CuAlCl2Br2 (Cm)

This crystal was built from CuGaCl2Br2 (Cm; itself made from CdCl2 by substitution) by replacing Ga by Al.

Method
VASP relaxed the cell in PBE+D3(BJ), with PBE PAW potentials (Al, Cl, Cu, Br), a 500 eV cutoff, Gaussian smearing of 0.02 eV. That geometry also served for the hybrid PBEsol0 (VASP). A copy was also relaxed with the machine-learned potential PET-MAD-S 1.6+D3(BJ).

Computing times, on virtual CPUs of a shared server
Method | k-points | One run
PBE+D3(BJ) (VASP) | 7×7×4 | not given
r2SCAN (GPAW) | 7×7×4 | 5.8 min on 4 CPUs
PBEsol0 (VASP) | 4×4×2 | not given
PET-MAD-S 1.6+D3(BJ) | n/a | under 1 s on 1 CPU
One run is the wall time to compute the 6-atom cell from scratch, at fixed geometry with those k-points, plus any analysis of its bands, orbitals and charges, which differs between methods.

A machine-learned potential finds that this structure, once disturbed, distorts and gains at least 11 meV per atom. The formation energy's elemental references include the Br2 molecule.

Properties
Property | Method and value
Band gap (eV) | PBE+D3(BJ) gives 1.58, PBEsol0 gives 3.86
Formation energy (eV/atom) | PBE+D3(BJ) gives −1.039, PET-MAD-S 1.6+D3(BJ) gives −1.193
Volume per atom (Å³) | PBE+D3(BJ) gives 23.25, PET-MAD-S 1.6+D3(BJ) gives 22.88
Harmonic-mean electron mass (m_e) | PBE+D3(BJ) gives 0.397

In PBE+D3(BJ) the gap is nearly direct; the valence edge is mainly Cu d.

Stability
At 0 K, local-orbital LDA in the program CP2K finds no imaginary vibration at the zone centre, though PET-MAD-S 1.6+D3(BJ) finds it unstable against strain.

Structure
{"space_group": "Cm (No. 8)", "abc_angstrom": [12.051, 3.576, 6.552], "angles": [90, 98.91, 90], "sites": [["Cl", "2a", 0.3902, 0, 0.1642], ["Cl", "2a", 0.8776, 0, 0.589], ["Cu", "2a", 0.0185, 0, 0.0301], ["Al", "2a", 0.4871, 0, 0.4895], ["Br", "2a", 0.1225, 0, 0.3888], ["Br", "2a", 0.6041, 0, 0.8385]]}